Computed properties of Ta4Nb2N3 (C2/m)

This crystal was built from Nb2N (P-31m) by replacing 66.7% of the Nb by Ta in an ordered pattern.

Method
VASP relaxed the cell in PBE, with PBE PAW potentials (N, Nb_sv, Ta_pv), a 520 eV cutoff, Gaussian smearing of 0.1 eV. A copy was also relaxed with the machine-learned potential PET-OMAD-S.

Computing times, on virtual CPUs of a shared server
Method | k-points | One run
PBE (VASP) | 7×7×7 | 2.5 min on 2 CPUs
r2SCAN+rVV10 (VASP) | 7×7×7 | 4.3 min on 6 CPUs
PET-OMAD-S | n/a | under 1 s on 1 CPU
One run is the wall time to compute the 9-atom cell from scratch, at fixed geometry with those k-points, plus any analysis of its bands, orbitals and charges, which differs between methods.

The density of states is a broadened average over interpolated bands, and can be 20% or more from the value at the Fermi level itself.

Structure
The crystal is monoclinic (C2/m). Its primitive cell in JSON:
{"lattice_angstrom": [[5.2985, 0.0, 0.0], [-2.6493, 4.615, 0.0], [0.0, 0.0, 4.9705]], "species": ["N", "N", "N", "Ta", "Ta", "Ta", "Ta", "Nb", "Nb"], "fractional": [[0.6695, 0.339, 0.5], [0.3305, 0.661, 0.5], [0.0, 0.0, 0.0], [0.9985, 0.3332, 0.7546], [0.6653, 0.6668, 0.7546], [0.0015, 0.6668, 0.2454], [0.3347, 0.3332, 0.2454], [0.3322, 0.0, 0.7483], [0.6678, 0.0, 0.2517]]}

Properties
Formation energy (eV/atom): PBE gives −0.936, PET-OMAD-S gives −1.085
Volume per atom (Å³): PBE gives 13.50, PET-OMAD-S gives 13.14
Bulk modulus (GPa): PET-OMAD-S gives 255
Density of states within 0.4 eV of E_F (states/eV per atom): PBE gives 0.40

It has no band gap in PBE, and the states at the Fermi level are mainly Ta d and Nb d.

Stability
At 0 K, PET-OMAD-S finds no imaginary vibration in a supercell of 72 atoms. Its PBE energy of mixing from Nb2N and Ta2N in the P-31m structure is −4 meV/atom.